Relaxed structures: TaWN2

The amount of C in TaWN2 was varied, by putting it in place of one N atom (next to 2 Ta and 4 W) in cells of 48, 24 and 12 atoms. In each cell the atoms and the lattice relaxed.

TaWN2 (Pmm2), relaxed in optB86b-vdW (VASP):
{"group": "Pmm2", "cell": {"a": 2.887, "b": 8.71, "c": 5.019}, "sites": [["N", "1a", 0, 0, 0.1693], ["N", "1b", 0, 0.5, 0.6634], ["N", "2g", 0, 0.164, 0.669], ["N", "2g", 0, 0.3314, 0.1649], ["Ta", "1d", 0.5, 0.5, 0.9992], ["Ta", "2h", 0.5, 0.3296, 0.4989], ["W", "1c", 0.5, 0, 0.5014], ["W", "2h", 0.5, 0.163, 0.0005]]}

TaWN2 (Pmm2), relaxed in r2SCAN+rVV10 (our DFT code):
{"group": "Pmm2", "cell": {"a": 2.876, "b": 8.679, "c": 5.001}, "sites": [["N", "1a", 0, 0, 0.1697], ["N", "1b", 0, 0.5, 0.6632], ["N", "2g", 0, 0.1639, 0.6692], ["N", "2g", 0, 0.3313, 0.1645], ["Ta", "1d", 0.5, 0.5, 0.9989], ["Ta", "2h", 0.5, 0.3296, 0.4986], ["W", "1c", 0.5, 0, 0.5021], ["W", "2h", 0.5, 0.163, 0.0007]]}

C substituting for N (next to 2 Ta and 4 W) in TaWN2 (Pmm2), 4.17% C, relaxed in r2SCAN (our DFT code):
48
Lattice="-5.7573 -0.0009 -5.0172 5.7573 -0.0009 -5.0172 0 -8.7019 -0.0016" pbc="T T T"
N 0 -8.693 -9.195
N 0 -5.821 -9.209
N 0 -2.892 -9.217
Ta -1.439 -5.834 -7.534
Ta 1.439 -5.834 -7.534
Ta -1.434 -2.872 -7.536
Ta 1.434 -2.872 -7.536
W -1.427 -0.005 -7.513
W 1.427 -0.005 -7.513
N -2.872 -7.278 -6.672
N 0 -7.265 -6.678
N 2.872 -7.278 -6.672
N -2.88 -4.355 -6.702
N 0 -4.36 -6.704
N 2.88 -4.355 -6.702
N -2.877 -1.428 -6.678
C 0 -1.415 -6.669
N 2.877 -1.428 -6.678
W -4.316 -7.284 -5.019
W -1.441 -7.282 -5.014
W 1.441 -7.282 -5.014
W 4.316 -7.284 -5.019
Ta -4.318 -4.354 -5.026
Ta -1.439 -4.353 -5.023
Ta 1.439 -4.353 -5.023
Ta 4.318 -4.354 -5.026
W -4.318 -1.419 -5.021
W -1.429 -1.414 -5.023
W 1.429 -1.414 -5.023
W 4.318 -1.419 -5.021
N 0 -8.697 -4.155
N -2.879 -5.819 -4.189
N 0 -5.82 -4.188
N 2.879 -5.819 -4.189
N -2.876 -2.883 -4.198
N 0 -2.887 -4.181
N 2.876 -2.883 -4.198
N -2.879 -0.002 -4.17
N 2.879 -0.002 -4.17
Ta -1.44 -5.835 -2.515
Ta 1.44 -5.835 -2.515
Ta -1.44 -2.872 -2.515
Ta 1.44 -2.872 -2.515
W -1.443 -0.001 -2.498
W 1.443 -0.001 -2.498
N 0 -7.276 -1.659
N 0 -4.354 -1.689
N 0 -1.429 -1.658

C substituting for N (next to 2 Ta and 4 W) in TaWN2 (Pmm2), 4.17% C, relaxed in PBE (our DFT code):
48
Lattice="-5.7828 -0.001 -5.0415 5.7828 -0.001 -5.0415 0 -8.7456 -0.0017" pbc="T T T"
N 0 -5.85 -9.253
N 0 -2.906 -9.26
N 0 -8.737 -9.239
Ta -1.445 -5.863 -7.57
Ta 1.445 -5.863 -7.57
Ta -1.441 -2.886 -7.572
Ta 1.441 -2.886 -7.572
W -1.433 -0.004 -7.549
W 1.433 -0.004 -7.549
N -2.885 -7.314 -6.704
N 0 -7.302 -6.709
N 2.885 -7.314 -6.704
N -2.893 -4.377 -6.735
N 0 -4.382 -6.737
N 2.893 -4.377 -6.735
N -2.889 -1.435 -6.71
C 0 -1.422 -6.701
N 2.889 -1.435 -6.71
Ta -4.337 -4.376 -5.051
Ta 4.337 -4.376 -5.051
W -4.335 -7.321 -5.043
W -1.447 -7.319 -5.038
W 1.447 -7.319 -5.038
W 4.335 -7.321 -5.043
Ta -1.445 -4.375 -5.049
Ta 1.445 -4.375 -5.049
W -4.337 -1.426 -5.044
W -1.435 -1.422 -5.046
W 1.435 -1.422 -5.046
W 4.337 -1.426 -5.044
N 0 -8.741 -4.177
N -2.892 -5.848 -4.209
N 0 -5.849 -4.208
N 2.892 -5.848 -4.209
N -2.889 -2.898 -4.219
N 0 -2.903 -4.201
N 2.889 -2.898 -4.219
N -2.891 -0.003 -4.191
N 2.891 -0.003 -4.191
Ta -1.447 -5.864 -2.527
Ta 1.447 -5.864 -2.527
Ta -1.446 -2.887 -2.528
Ta 1.446 -2.887 -2.528
W -1.449 -0.001 -2.512
W 1.449 -0.001 -2.512
N 0 -7.313 -1.666
N 0 -4.376 -1.698
N 0 -1.437 -1.666

C substituting for N (next to 2 Ta and 4 W) in TaWN2 (Pmm2), 4.17% C, relaxed in r2SCAN+rVV10 (our DFT code):
48
Lattice="-5.7481 -0.001 -5.0067 5.7481 -0.001 -5.0067 0 -8.6819 -0.0017" pbc="T T T"
N 0 -8.672 -9.175
N 0 -5.808 -9.191
N 0 -2.885 -9.199
Ta -1.436 -5.82 -7.519
Ta 1.436 -5.82 -7.519
Ta -1.432 -2.866 -7.521
Ta 1.432 -2.866 -7.521
W -1.425 -0.004 -7.497
W 1.425 -0.004 -7.497
N -2.867 -7.261 -6.657
N 2.867 -7.261 -6.657
N 0 -7.249 -6.663
N 0 -4.35 -6.691
N -2.876 -4.345 -6.689
N 2.876 -4.345 -6.689
N -2.872 -1.425 -6.663
C 0 -1.413 -6.655
N 2.872 -1.425 -6.663
W -4.309 -7.268 -5.009
W -1.439 -7.266 -5.004
W 1.439 -7.266 -5.004
W 4.309 -7.268 -5.009
Ta -4.311 -4.344 -5.016
Ta -1.437 -4.343 -5.014
Ta 1.437 -4.343 -5.014
Ta 4.311 -4.344 -5.016
W -4.311 -1.415 -5.01
W -1.426 -1.41 -5.012
W 1.426 -1.41 -5.012
W 4.311 -1.415 -5.01
N -2.874 -5.806 -4.181
N 0 -5.807 -4.181
N 2.874 -5.806 -4.181
N -2.871 -2.875 -4.191
N 0 -2.88 -4.173
N 2.871 -2.875 -4.191
N -2.875 -0.002 -4.16
N 2.875 -0.002 -4.16
N 0 -8.676 -4.145
Ta -1.438 -5.822 -2.511
Ta 1.438 -5.822 -2.511
Ta -1.438 -2.865 -2.511
Ta 1.438 -2.865 -2.511
W -1.44 -0.001 -2.491
W 1.44 -0.001 -2.491
N 0 -7.259 -1.654
N 0 -4.344 -1.687
N 0 -1.427 -1.653

C substituting for N (next to 2 Ta and 4 W) in TaWN2 (Pmm2), 8.33% C, relaxed in r2SCAN (our DFT code):
24
Lattice="-5.7441 0 0 2.8721 0.0021 5.0283 0 8.7135 0.0037" pbc="T T T"
W -4.304 1.428 0.003
W -1.44 1.428 0.003
N 0 0.019 0.831
N -2.872 2.888 0.835
N 0 2.884 0.831
N -2.872 5.831 0.832
N 0 5.816 0.816
N -2.872 8.71 0.875
Ta -4.307 2.874 2.511
Ta -1.437 2.874 2.511
Ta -1.431 5.837 2.51
Ta 1.431 5.837 2.51
W -1.425 8.71 2.529
W 1.425 8.71 2.529
N 0 4.348 3.338
N -2.872 4.351 3.346
N -2.872 1.427 3.38
N 0 1.439 3.362
N -2.872 7.285 3.371
C 0 7.298 3.374
Ta -1.436 4.356 5.023
Ta 1.436 4.356 5.023
W -1.427 7.299 5.023
W 1.427 7.299 5.023

C substituting for N (next to 2 Ta and 4 W) in TaWN2 (Pmm2), 8.33% C, relaxed in PBE (our DFT code):
24
Lattice="-5.7698 0 0 2.8849 0.0022 5.053 0 8.7551 0.0039" pbc="T T T"
W -4.324 1.435 0.003
W -1.446 1.435 0.003
N 0 0.018 0.837
N -2.885 2.901 0.839
N 0 2.898 0.836
N 0 5.844 0.822
N -2.885 5.859 0.835
N -2.885 8.751 0.876
Ta -4.327 2.888 2.524
Ta -1.443 2.888 2.524
Ta -1.438 5.865 2.522
Ta 1.438 5.865 2.522
W -1.432 8.752 2.54
W 1.432 8.752 2.54
N -2.885 1.434 3.398
N 0 1.445 3.381
N -2.885 4.372 3.362
N 0 4.37 3.354
N -2.885 7.32 3.388
C 0 7.334 3.391
Ta -1.442 4.377 5.047
Ta 1.442 4.377 5.047
W -1.434 7.333 5.048
W 1.434 7.333 5.048

C substituting for N (next to 2 Ta and 4 W) in TaWN2 (Pmm2), 8.33% C, relaxed in r2SCAN+rVV10 (our DFT code):
24
Lattice="-5.7347 0 0 2.8674 0.002 5.0184 0 8.6934 0.0035" pbc="T T T"
W -4.297 1.424 0.003
W -1.438 1.424 0.003
N 0 0.019 0.829
N -2.867 2.881 0.832
N 0 2.877 0.828
N -2.867 5.818 0.83
N 0 5.803 0.814
N -2.867 8.69 0.875
Ta -4.3 2.867 2.505
Ta -1.434 2.867 2.505
Ta -1.429 5.824 2.504
Ta 1.429 5.824 2.504
W -1.423 8.69 2.524
W 1.423 8.69 2.524
N -2.867 4.341 3.338
N 0 4.338 3.33
N -2.867 1.424 3.374
N 0 1.436 3.355
N -2.867 7.268 3.365
C 0 7.28 3.368
Ta -1.434 4.346 5.013
Ta 1.434 4.346 5.013
W -1.425 7.282 5.013
W 1.425 7.282 5.013

C substituting for N (next to 2 Ta and 4 W) in TaWN2 (Pmm2), 16.7% C, relaxed in r2SCAN (our DFT code):
12
Lattice="-2.8641 0 0 0 -0.0031 -5.0389 0 -8.736 -0.0054" pbc="T T T"
W -1.432 -7.307 -5.037
N 0 -8.725 -4.196
N 0 -5.847 -4.209
N 0 -2.906 -4.224
Ta -1.432 -5.856 -2.526
Ta -1.432 -2.89 -2.531
W -1.432 -0.003 -2.506
N 0 -7.297 -1.658
N 0 -4.387 -1.694
C 0 -1.421 -1.662
Ta -1.432 -4.373 -0.013
W -1.432 -1.423 -0.011

C substituting for N (next to 2 Ta and 4 W) in TaWN2 (Pmm2), 16.7% C, relaxed in PBE (our DFT code):
12
Lattice="-2.8768 0 0 0 -0.003 -5.0619 0 -8.7773 -0.0052" pbc="T T T"
W -1.438 -7.342 -5.06
N 0 -8.768 -4.215
N 0 -5.875 -4.228
N 0 -2.919 -4.244
Ta -1.438 -5.884 -2.536
Ta -1.438 -2.903 -2.542
W -1.438 -0.003 -2.517
N 0 -7.331 -1.665
N 0 -4.406 -1.702
C 0 -1.427 -1.669
Ta -1.438 -4.394 -0.013
W -1.438 -1.43 -0.012

C substituting for N (next to 2 Ta and 4 W) in TaWN2 (Pmm2), 16.7% C, relaxed in optB86b-vdW (VASP):
12
Lattice="-2.8713 0 0 0 -0.0032 -5.0443 0 -8.7466 -0.0056" pbc="T T T"
W -1.436 -7.318 -5.043
N 0 -8.737 -4.199
N 0 -5.853 -4.213
N 0 -2.909 -4.228
Ta -1.436 -5.864 -2.528
Ta -1.436 -2.894 -2.534
W -1.436 -0.001 -2.51
N 0 -7.306 -1.661
N 0 -4.391 -1.697
C 0 -1.424 -1.664
Ta -1.436 -4.378 -0.013
W -1.436 -1.424 -0.009

C substituting for N (next to 2 Ta and 4 W) in TaWN2 (Pmm2), 16.7% C, relaxed in r2SCAN+rVV10 (our DFT code):
12
Lattice="-2.8599 0 0 0 -0.0032 -5.0291 0 -8.7147 -0.0056" pbc="T T T"
W -1.43 -7.29 -5.028
N 0 -8.704 -4.186
N 0 -5.834 -4.202
N 0 -2.899 -4.216
Ta -1.43 -5.842 -2.521
Ta -1.43 -2.883 -2.526
W -1.43 -0.002 -2.501
N 0 -7.279 -1.655
N 0 -4.376 -1.691
C 0 -1.417 -1.658
Ta -1.43 -4.363 -0.013
W -1.43 -1.419 -0.01
